TaSn2S2Se4 (C2/m)

The starting structure is that of SnSe2 (P-3m1), with 1/3 of the Sn replaced by Ta and 1/3 of the Se replaced by S in one ordered arrangement.

r2SCAN+D3(BJ): meta-GGA DFT (VASP), gave the structure
HSE06+D3(BJ): hybrid DFT (VASP), at the r2SCAN+D3(BJ) geometry
rev-vdW-DF2: plane-wave DFT (VASP), relaxed for itself

Computing times, on virtual CPUs of a shared Intel Xeon server
Method | k-points | One run
r2SCAN+D3(BJ) (VASP) | 9×9×4 | not given
r2SCAN+D3(BJ) (GPAW) | 9×9×4 | 8.4 min on 8 CPUs
rev-vdW-DF2 (VASP) | 9×9×4 | not given
HSE06+D3(BJ) (VASP) | 8×8×4 | not given
One run is the wall time to compute the 9-atom cell from scratch, at fixed geometry with those k-points, plus any analysis of its bands, orbitals and charges, which differs between methods. HSE06+D3(BJ) (VASP) takes its exact exchange from every second k-point along each axis.

The formation energy's elemental references include the S8 molecule. HSE06+D3(BJ) tends to make a metal's bands too wide and its moments too large, so a GGA is often nearer to measurement. The density of states is a broadened average over interpolated bands, and can be 20% or more from the value at the Fermi level itself.

The crystal is monoclinic (C2/m). Its primitive cell in POSCAR format:
TaSn2S2Se4
1.0
0 -3.6429 0
-6.9172 1.8214 -0.2172
2.3296 0 -8.6303
S Se Sn Ta
2 4 2 1
Direct
0.1949 0.3899 0.634
0.8051 0.6101 0.366
0.4773 0.9547 0.705
0.1373 0.2747 0.0195
0.8627 0.7253 0.9805
0.5227 0.0453 0.295
0.172 0.344 0.3359
0.828 0.656 0.6641
0.5 0 0

Property | Method and value
Formation energy (eV/atom) | r2SCAN+D3(BJ) gives −0.610, rev-vdW-DF2 gives −0.519
Volume per atom (Å³) | r2SCAN+D3(BJ) gives 24.37, rev-vdW-DF2 gives 24.36
Density of states at E_F (states/eV per atom) | r2SCAN+D3(BJ) gives 0.18, HSE06+D3(BJ) gives 0.11, rev-vdW-DF2 gives 0.24

It has no band gap in r2SCAN+D3(BJ). It has none in HSE06+D3(BJ) either.